Relaxed structures: W3SnS4Se4

One point defect at a time was put into W3SnS4Se4: Se vacancy (site 1 of 4); Sn-on-W antisite (next to 1 S and 5 Se). The perfect cell has 24 atoms. Its lattice was held, and the atoms relaxed.

W3SnS4Se4 (Pm), relaxed in r2SCAN+rVV10:
{"group": "Pm", "cell": {"a": 5.979, "b": 3.297, "c": 12.683, "beta": 90.02}, "sites": [["S", "1a", 0.1655, 0, 0.8721], ["S", "1a", 0.8103, 0, 0.3676], ["S", "1a", 0.8108, 0, 0.1223], ["S", "1b", 0.3642, 0.5, 0.1239], ["Se", "1a", 0.1648, 0, 0.6235], ["Se", "1b", 0.3581, 0.5, 0.3811], ["Se", "1b", 0.6649, 0.5, 0.8839], ["Se", "1b", 0.665, 0.5, 0.627], ["Sn", "1a", 0.1571, 0, 0.2425], ["W", "1a", 0.8387, 0, 0.7553], ["W", "1b", 0.3294, 0.5, 0.7548], ["W", "1b", 0.6711, 0.5, 0.2459]]}

A neutral Se vacancy (site 1 of 4) in W3SnS4Se4 (Pm), 24-atom cell, relaxed in r2SCAN+rVV10:
23
Lattice="0 6.5942 0 -5.979 3.2971 -0.0003 0.0045 -3.2971 12.6831" pbc="T T T"
Se -1.959 1.649 1.485
Se -1.967 4.946 1.477
S -4.938 3.292 1.638
S -4.938 6.599 1.638
W -0.917 -0.004 3.109
W -3.959 1.649 3.135
W -0.917 3.302 3.109
W -3.965 4.946 3.121
Se -1.939 1.649 4.736
Se -1.96 4.946 4.738
Se -4.95 3.303 4.79
Se -4.95 6.588 4.79
Se -3.753 1.649 7.685
S -1.556 -0.17 8.172
S -1.556 3.467 8.172
Sn -5.119 3.402 9.23
Sn -5.119 6.489 9.23
W -2.014 1.649 9.665
W -1.861 4.946 10.041
S -3.933 1.649 10.91
S -3.792 4.946 11.056
S -0.914 0.115 11.23
S -0.914 3.182 11.23

A neutral Se vacancy (site 1 of 4) in W3SnS4Se4 (Pm), 24-atom cell, relaxed in rVV10:
23
Lattice="0 6.6994 0 -6.121 3.3497 -0.0045 0.0134 -3.3497 12.6632" pbc="T T T"
Se -2.015 5.025 1.445
Se -2.003 1.675 1.457
S -5.051 3.345 1.614
S -5.051 6.704 1.614
W -0.93 -0.007 3.1
W -4.052 1.675 3.126
W -0.93 3.356 3.1
W -4.059 5.025 3.113
Se -1.98 1.675 4.746
Se -5.069 3.356 4.81
Se -2.006 5.025 4.754
Se -5.069 6.693 4.81
Se -3.806 1.675 7.594
S -1.624 -0.183 8.16
S -1.624 3.533 8.16
Sn -5.23 3.454 9.15
Sn -5.23 6.595 9.15
W -2.069 1.675 9.662
W -1.906 5.025 10.065
S -3.998 1.675 10.912
S -3.854 5.025 11.096
S -0.923 0.12 11.237
S -0.923 3.23 11.237

A neutral Sn-on-W antisite (next to 1 S and 5 Se) in W3SnS4Se4 (Pm), 24-atom cell, relaxed in r2SCAN+rVV10:
24
Lattice="0 6.5942 0 -5.979 3.2971 -0.0003 0.0045 -3.2971 12.6831" pbc="T T T"
Se -2.09 1.72 1.429
Se -2.09 4.874 1.429
S -4.838 3.297 1.571
S -5.036 6.594 1.658
Sn -0.901 0 3.062
W -4.001 1.656 3.125
W -1.013 3.297 3.118
W -4.001 4.938 3.125
Se -2.074 1.699 4.778
Se -4.886 3.297 4.828
Se -2.074 4.896 4.778
Se -5.038 6.594 4.774
Se -3.822 1.644 7.842
Se -3.822 4.95 7.842
S -1.117 0 8.016
S -1.12 3.297 8.02
W -1.953 1.647 9.56
Sn -5.025 3.297 9.598
W -1.953 4.947 9.56
Sn -5.029 6.594 9.609
S -1.115 0 11.125
S -3.788 1.651 11.108
S -1.12 3.297 11.129
S -3.788 4.943 11.108

A neutral Sn-on-W antisite (next to 1 S and 5 Se) in W3SnS4Se4 (Pm), 24-atom cell, relaxed in rVV10:
24
Lattice="0 6.6994 0 -6.121 3.3497 -0.0045 0.0134 -3.3497 12.6632" pbc="T T T"
Se -2.165 1.763 1.386
Se -2.165 4.937 1.386
S -4.924 3.35 1.531
S -5.173 6.699 1.643
Sn -0.897 0 3.034
W -4.097 1.684 3.118
W -1.058 3.35 3.116
W -4.097 5.016 3.118
Se -2.143 1.728 4.801
Se -2.143 4.971 4.801
Se -5.179 6.699 4.791
Se -4.992 3.35 4.854
Se -3.865 1.662 7.778
Se -3.865 5.037 7.778
S -1.149 0 7.98
S -1.15 3.35 7.992
W -1.997 1.672 9.545
W -1.997 5.027 9.545
Sn -5.138 3.35 9.581
Sn -5.146 6.699 9.617
S -1.144 0 11.128
S -3.824 1.682 11.12
S -1.159 3.35 11.141
S -3.824 5.018 11.12
